Relaxed structures: B2S2O9

Biaxial strain was applied to B2S2O9 in the (001) plane. Positive strain is tensile. The atoms and the rest of the lattice relaxed, so that the only stress is the imposed one.

B2S2O9 (C2), relaxed in HSE06+D3 (VASP):
{"group": "C2", "cell": {"a": 7.77, "b": 4.19, "c": 8.67, "beta": 94.45}, "sites": [["B", "4c", 0.0015, 0.9998, 0.856], ["O", "2a", 0, 0.8626, 0], ["O", "4c", 0.0399, 0.7637, 0.7343], ["O", "4c", 0.1286, 0.2675, 0.8593], ["O", "4c", 0.167, 0.1501, 0.2041], ["O", "4c", 0.169, 0.3603, 0.5886], ["S", "4c", 0.1678, 0.4987, 0.7343]]}

B2S2O9 (C2), relaxed in rev-vdW-DF2 (VASP):
{"group": "C2", "cell": {"a": 7.813, "b": 4.183, "c": 8.545, "beta": 95.05}, "sites": [["B", "4c", 0.002, 0.9998, 0.854], ["O", "2a", 0, 0.8564, 0], ["O", "4c", 0.0363, 0.7658, 0.7263], ["O", "4c", 0.1321, 0.2667, 0.8616], ["O", "4c", 0.1659, 0.1609, 0.2075], ["O", "4c", 0.1684, 0.3516, 0.5805], ["S", "4c", 0.1679, 0.4983, 0.7293]]}

B2S2O9 (C2), relaxed in r2SCAN+D3(BJ) (VASP):
{"group": "C2", "cell": {"a": 7.773, "b": 4.163, "c": 8.438, "beta": 95.01}, "sites": [["B", "4c", 0.0017, 0.0001, 0.8528], ["O", "2a", 0, 0.8577, 0], ["O", "4c", 0.0372, 0.7651, 0.725], ["O", "4c", 0.131, 0.2678, 0.8593], ["O", "4c", 0.1666, 0.1582, 0.2093], ["O", "4c", 0.1684, 0.3526, 0.5784], ["S", "4c", 0.1677, 0.4987, 0.7275]]}

B2S2O9 (C2), +0.5% biaxial strain in the (001) plane, relaxed in HSE06+D3 (VASP):
{"group": "C2", "cell": {"a": 7.809, "b": 4.211, "c": 8.638, "beta": 94.36}, "sites": [["B", "4c", 0.0012, 0.9995, 0.8553], ["O", "2a", 0, 0.8635, 0], ["O", "4c", 0.0413, 0.7646, 0.7338], ["O", "4c", 0.1267, 0.2686, 0.8587], ["O", "4c", 0.1674, 0.1467, 0.2045], ["O", "4c", 0.1686, 0.3615, 0.5874], ["S", "4c", 0.1675, 0.4987, 0.7338]]}

B2S2O9 (C2), +0.5% biaxial strain in the (001) plane, relaxed in rev-vdW-DF2 (VASP):
{"group": "C2", "cell": {"a": 7.852, "b": 4.204, "c": 8.518, "beta": 94.97}, "sites": [["B", "4c", 0.0018, 0.9995, 0.8534], ["O", "2a", 0, 0.8573, 0], ["O", "4c", 0.0376, 0.7665, 0.7258], ["O", "4c", 0.1304, 0.2677, 0.8611], ["O", "4c", 0.1663, 0.1578, 0.2078], ["O", "4c", 0.168, 0.3528, 0.5796], ["S", "4c", 0.1677, 0.4984, 0.729]]}

B2S2O9 (C2), +0.5% biaxial strain in the (001) plane, relaxed in r2SCAN+D3(BJ) (VASP):
{"group": "C2", "cell": {"a": 7.812, "b": 4.185, "c": 8.404, "beta": 94.89}, "sites": [["B", "4c", 0.0014, 0.9998, 0.852], ["O", "2a", 0, 0.8586, 0], ["O", "4c", 0.0386, 0.7659, 0.7243], ["O", "4c", 0.1291, 0.2688, 0.8586], ["O", "4c", 0.167, 0.1549, 0.2097], ["O", "4c", 0.168, 0.354, 0.577], ["S", "4c", 0.1674, 0.4988, 0.7269]]}

B2S2O9 (C2), +1% biaxial strain in the (001) plane, relaxed in HSE06+D3 (VASP):
{"group": "C2", "cell": {"a": 7.848, "b": 4.232, "c": 8.608, "beta": 94.26}, "sites": [["B", "4c", 0.001, 0.9993, 0.8547], ["O", "2a", 0, 0.8644, 0], ["O", "4c", 0.0427, 0.7655, 0.7332], ["O", "4c", 0.1247, 0.2696, 0.858], ["O", "4c", 0.1679, 0.1433, 0.2048], ["O", "4c", 0.1682, 0.3627, 0.5862], ["S", "4c", 0.1672, 0.4988, 0.7332]]}

B2S2O9 (C2), +1% biaxial strain in the (001) plane, relaxed in rev-vdW-DF2 (VASP):
{"group": "C2", "cell": {"a": 7.891, "b": 4.225, "c": 8.482, "beta": 94.86}, "sites": [["B", "4c", 0.0015, 0.9992, 0.8527], ["O", "2a", 0, 0.8582, 0], ["O", "4c", 0.0389, 0.7673, 0.7251], ["O", "4c", 0.1285, 0.2686, 0.8604], ["O", "4c", 0.1668, 0.1546, 0.2083], ["O", "4c", 0.1677, 0.3542, 0.578], ["S", "4c", 0.1675, 0.4984, 0.7282]]}

B2S2O9 (C2), +1% biaxial strain in the (001) plane, relaxed in r2SCAN+D3(BJ) (VASP):
{"group": "C2", "cell": {"a": 7.851, "b": 4.206, "c": 8.372, "beta": 94.79}, "sites": [["B", "4c", 0.0011, 0.9995, 0.8513], ["O", "2a", 0, 0.8595, 0], ["O", "4c", 0.0399, 0.7667, 0.7236], ["O", "4c", 0.1272, 0.2697, 0.8579], ["O", "4c", 0.1675, 0.1516, 0.2101], ["O", "4c", 0.1676, 0.3553, 0.5756], ["S", "4c", 0.1671, 0.4988, 0.7263]]}

B2S2O9 (C2), +1.5% biaxial strain in the (001) plane, relaxed in HSE06+D3 (VASP):
{"group": "C2", "cell": {"a": 7.887, "b": 4.253, "c": 8.579, "beta": 94.15}, "sites": [["B", "4c", 0.0007, 0.999, 0.8541], ["O", "2a", 0, 0.8654, 0], ["O", "4c", 0.044, 0.7663, 0.7328], ["O", "4c", 0.1228, 0.2706, 0.8573], ["O", "4c", 0.1677, 0.3641, 0.585], ["O", "4c", 0.1683, 0.1398, 0.2052], ["S", "4c", 0.1669, 0.4988, 0.7327]]}

B2S2O9 (C2), +1.5% biaxial strain in the (001) plane, relaxed in rev-vdW-DF2 (VASP):
{"group": "C2", "cell": {"a": 7.93, "b": 4.245, "c": 8.449, "beta": 94.76}, "sites": [["B", "4c", 0.0012, 0.9988, 0.852], ["O", "2a", 0, 0.8591, 0], ["O", "4c", 0.0402, 0.768, 0.7244], ["O", "4c", 0.1266, 0.2696, 0.8597], ["O", "4c", 0.1672, 0.1513, 0.2087], ["O", "4c", 0.1673, 0.3556, 0.5766], ["S", "4c", 0.1672, 0.4984, 0.7276]]}

B2S2O9 (C2), +1.5% biaxial strain in the (001) plane, relaxed in r2SCAN+D3(BJ) (VASP):
{"group": "C2", "cell": {"a": 7.89, "b": 4.227, "c": 8.341, "beta": 94.68}, "sites": [["B", "4c", 0.0008, 0.9991, 0.8507], ["O", "2a", 0, 0.8604, 0], ["O", "4c", 0.0412, 0.7674, 0.723], ["O", "4c", 0.1253, 0.2707, 0.8572], ["O", "4c", 0.1673, 0.3568, 0.5743], ["O", "4c", 0.168, 0.1482, 0.2104], ["S", "4c", 0.1668, 0.4989, 0.7257]]}

B2S2O9 (C2), +1.5% biaxial strain in the (001) plane, other dimensions held, relaxed in HSE06+D3 (VASP):
{"group": "C2", "cell": {"a": 7.887, "b": 4.253, "c": 8.669, "beta": 94.54}, "sites": [["B", "4c", 0.0002, 0.9989, 0.8554], ["O", "2a", 0, 0.8659, 0], ["O", "4c", 0.0426, 0.7657, 0.7354], ["O", "4c", 0.1227, 0.2701, 0.8582], ["O", "4c", 0.1659, 0.3648, 0.5885], ["O", "4c", 0.1691, 0.1401, 0.2034], ["S", "4c", 0.1657, 0.4987, 0.735]]}

B2S2O9 (C2), +1.5% biaxial strain in the (001) plane, other dimensions held, relaxed in rev-vdW-DF2 (VASP):
{"group": "C2", "cell": {"a": 7.93, "b": 4.245, "c": 8.546, "beta": 95.13}, "sites": [["B", "4c", 0.0009, 0.9988, 0.8535], ["O", "2a", 0, 0.8598, 0], ["O", "4c", 0.039, 0.7674, 0.7274], ["O", "4c", 0.1268, 0.2689, 0.8606], ["O", "4c", 0.1659, 0.3563, 0.5806], ["O", "4c", 0.1677, 0.1517, 0.2068], ["S", "4c", 0.1663, 0.4983, 0.7301]]}

B2S2O9 (C2), +1.5% biaxial strain in the (001) plane, other dimensions held, relaxed in r2SCAN+D3(BJ) (VASP):
{"group": "C2", "cell": {"a": 7.89, "b": 4.227, "c": 8.436, "beta": 95.06}, "sites": [["B", "4c", 0.0005, 0.9991, 0.8521], ["O", "2a", 0, 0.8611, 0], ["O", "4c", 0.04, 0.7667, 0.726], ["O", "4c", 0.1256, 0.27, 0.8582], ["O", "4c", 0.1659, 0.3575, 0.5782], ["O", "4c", 0.1684, 0.1486, 0.2086], ["S", "4c", 0.166, 0.4987, 0.7282]]}
